Nb2V2Ni2C (I-4m2)

The starting structure is that of Ti2Nb2Ni2C (I-4m2), with Ti replaced by V.

Method
VASP relaxed the atoms and the lattice in PBE, with PBE PAW potentials (C, V_pv, Ni_pv, Nb_pv), a 520 eV cutoff, Gaussian smearing of 0.1 eV and 5×5×5 k-points along the computed cell's own vectors. The spins are collinear and spin–orbit coupling is left out, so no moment has an orbital part. An atom's moment is the part within a sphere round it, so the atoms' moments needn't add up to the cell's.

Computing times, on virtual CPUs of a shared server
Method | k-points | Work | Runs | Total CPU time
PBE (VASP) | 5×5×5 | 1 cell of 28 atoms, relaxed | 3 | 5.9 h
A total includes any relaxation, mostly from another method's geometry, and further runs for band edges, spin states, other properties or references, whose cells and meshes can differ.

The PBE formation energy is against the pure elements, each relaxed by the same method, and has no fitted corrections. In a test on known compounds, such values lay typically 0.05 eV per atom from measured enthalpies, and over 0.18 in one case of ten. It doesn't show whether the crystal is stable against other compounds.

Structure
The crystal is tetragonal (I-4m2). Its 28-atom cell in JSON:
{"lattice_angstrom": [[-4.0263, 4.0263, 5.6198], [4.0263, -4.0263, 5.6198], [4.0263, 4.0263, -5.6198]], "species": ["C", "C", "C", "C", "V", "V", "V", "V", "V", "V", "V", "V", "Ni", "Ni", "Ni", "Ni", "Ni", "Ni", "Ni", "Ni", "Nb", "Nb", "Nb", "Nb", "Nb", "Nb", "Nb", "Nb"], "fractional": [[0.3834, 0.6321, 0.2487], [0.3679, 0.6166, 0.7513], [0.8653, 0.6166, 0.2487], [0.3834, 0.1347, 0.7513], [0.8764, 0.1268, 0.2504], [0.8732, 0.1236, 0.7496], [0.374, 0.1236, 0.2504], [0.8764, 0.626, 0.7496], [0.3184, 0.6816, 0.0], [0.6816, 0.3184, 0.0], [0.6816, 0.6816, 0.3631], [0.3184, 0.3184, 0.6369], [0.0784, 0.9229, 0.8445], [0.0771, 0.9216, 0.1555], [0.7661, 0.9216, 0.8445], [0.0784, 0.2339, 0.1555], [0.6704, 0.3294, 0.6591], [0.6706, 0.3296, 0.3409], [0.9887, 0.3296, 0.6591], [0.6704, 0.0113, 0.3409], [0.6827, 0.6827, 0.0], [0.3173, 0.3173, 0.0], [0.4376, 0.5624, 0.5], [0.0624, 0.9376, 0.5], [0.0624, 0.5624, 0.1247], [0.4376, 0.9376, 0.8753], [0.0555, 0.5555, 0.5], [0.4445, 0.9445, 0.5]]}

Spin moments in μB, in the same order of atoms:
PBE: 0.00 0.00 0.00 0.00 0.00 0.00 0.00 0.00 0.00 0.00 0.00 0.00 0.00 0.00 0.00 0.00 0.00 0.00 0.00 0.00 0.00 0.00 0.00 0.00 0.00 0.00 0.00 0.00

Results
Property | Method and value
Net spin moment of the 28-atom cell | PBE gives 0.00 μB
Formation energy | PBE gives −0.331 eV/atom
Volume | PBE gives 13.01 Å³ per atom

In PBE the state given has no atom with a moment of 0.1 μB or more, and no gap or one of under 0.1 eV. Its spins started with sizes of 2.5 μB on V and 1.5 μB on Ni. The crystal was relaxed from a start with parallel spins. No antiparallel start was tried, and one might keep its moments. The relaxation kept the symmetry of the atoms and their starting spins. Any distortions of under 0.02 Å were then averaged out.